Relaxed structures: Sr8ZnBi5

One point defect at a time was put into Sr8ZnBi5: Bi interstitial; H interstitial. The perfect cell has 28 atoms. Its lattice was held, and the atoms relaxed.

A neutral H interstitial in Sr8ZnBi5 (I-4), 28-atom cell, relaxed in r2SCAN:
29
Lattice="-10.1671 0 0 0 -10.1671 0 0 0 10.1741" pbc="T T T"
Zn -0.052 -0.012 0.069
Sr -0.877 -6.785 0.462
Sr -9.43 -3.44 0.475
Bi -7.776 -6.552 1.275
Bi -2.539 -3.71 1.298
Sr -5.847 -3.207 1.845
Sr -4.454 -7.006 1.951
Bi -5.129 -0.052 2.55
Sr -8.322 -9.484 3.242
Sr -1.947 -0.763 3.226
Bi -1.395 -7.621 3.686
Bi -8.792 -2.636 3.696
H -5.524 -6.568 4.258
Sr -8.293 -5.914 4.534
Sr -1.655 -4.345 4.533
Zn -4.969 -5.109 5.071
Sr -4.475 -8.433 5.581
Sr -5.739 -1.857 5.595
Bi -7.706 -8.912 6.476
Bi -2.505 -1.297 6.464
Sr -0.843 -8.292 6.9
Sr -9.38 -1.906 6.909
Bi -0.028 -5.105 7.573
Sr -3.252 -4.335 8.194
Sr -7.015 -5.891 8.302
Bi -3.798 -7.648 8.834
Bi -6.484 -2.562 8.827
Sr -6.832 -9.459 9.671
Sr -3.424 -0.763 9.652

A neutral H interstitial in Sr8ZnBi5 (I-4), 28-atom cell, relaxed in PBEsol:
29
Lattice="-10.0245 0 0 0 -10.0245 0 0 0 10.0473" pbc="T T T"
Zn -0.043 -0.017 0.053
Sr -0.849 -6.706 0.44
Sr -9.314 -3.376 0.452
Bi -7.656 -6.425 1.265
Bi -2.519 -3.688 1.286
Sr -5.789 -3.185 1.826
Sr -4.372 -6.884 1.936
Bi -5.056 -0.051 2.519
Sr -8.221 -9.321 3.194
Sr -1.895 -0.773 3.174
Bi -1.353 -7.522 3.634
Bi -8.692 -2.579 3.644
H -5.505 -6.491 4.19
Sr -8.141 -5.812 4.498
Sr -1.639 -4.297 4.487
Zn -4.894 -5.051 5.036
Sr -4.402 -8.306 5.504
Sr -5.672 -1.826 5.509
Bi -7.589 -8.792 6.402
Bi -2.479 -1.279 6.381
Sr -0.831 -8.19 6.821
Sr -9.251 -1.864 6.834
Bi -0.022 -5.036 7.477
Sr -3.22 -4.273 8.079
Sr -6.892 -5.812 8.19
Bi -3.747 -7.549 8.727
Bi -6.388 -2.52 8.711
Sr -3.369 -0.76 9.547
Sr -6.74 -9.322 9.572
